Relaxed structures: MnFeCo3Ni3

In MnFeCo3Ni3, every Mn atom was replaced by Pd or Pt. Each began in the structure of MnFeCo3Ni3, and the atoms and the lattice relaxed within its symmetry.

MnFeCo3Ni3 (P4mm), spin-polarized, relaxed in AM05 (VASP):
{"group": "P4mm", "cell": {"a": 3.477, "c": 6.941}, "sites": [["Co", "1b", 0.5, 0.5, 0.0006], ["Co", "2c", 0, 0.5, 0.2516], ["Fe", "1a", 0, 0, 0.4948], ["Mn", "1a", 0, 0, 0.0028], ["Ni", "1b", 0.5, 0.5, 0.4996], ["Ni", "2c", 0, 0.5, 0.7495]]}

PdFeCo3Ni3 (P4mm), spin-polarized, relaxed in PBEsol (Quantum ESPRESSO):
{"group": "P4mm", "cell": {"a": 3.551, "c": 7.039}, "sites": [["Co", "1b", 0.5, 0.5, 0.0048], ["Co", "2c", 0, 0.5, 0.2564], ["Fe", "1a", 0, 0, 0.4999], ["Ni", "1b", 0.5, 0.5, 0.5003], ["Ni", "2c", 0, 0.5, 0.7408], ["Pd", "1a", 0, 0, 0.0005]]}

PdFeCo3Ni3 (P4mm), spin-polarized, relaxed in AM05 (VASP):
{"group": "P4mm", "cell": {"a": 3.543, "c": 7.027}, "sites": [["Co", "1b", 0.5, 0.5, 0.0046], ["Co", "2c", 0, 0.5, 0.2562], ["Fe", "1a", 0, 0, 0.4996], ["Ni", "1b", 0.5, 0.5, 0.5001], ["Ni", "2c", 0, 0.5, 0.7412], ["Pd", "1a", 0, 0, 0.0009]]}

PtFeCo3Ni3 (P4mm), spin-polarized, relaxed in PBEsol (Quantum ESPRESSO):
{"group": "P4mm", "cell": {"a": 3.555, "c": 7.062}, "sites": [["Co", "1b", 0.5, 0.5, 0.0037], ["Co", "2c", 0, 0.5, 0.2569], ["Fe", "1a", 0, 0, 0.4995], ["Ni", "1b", 0.5, 0.5, 0.5002], ["Ni", "2c", 0, 0.5, 0.7409], ["Pt", "1a", 0, 0, 0.0011]]}

PtFeCo3Ni3 (P4mm), spin-polarized, relaxed in AM05 (VASP):
{"group": "P4mm", "cell": {"a": 3.547, "c": 7.055}, "sites": [["Co", "1b", 0.5, 0.5, 0.0036], ["Co", "2c", 0, 0.5, 0.2568], ["Fe", "1a", 0, 0, 0.4992], ["Ni", "1b", 0.5, 0.5, 0.5], ["Ni", "2c", 0, 0.5, 0.7411], ["Pt", "1a", 0, 0, 0.0014]]}
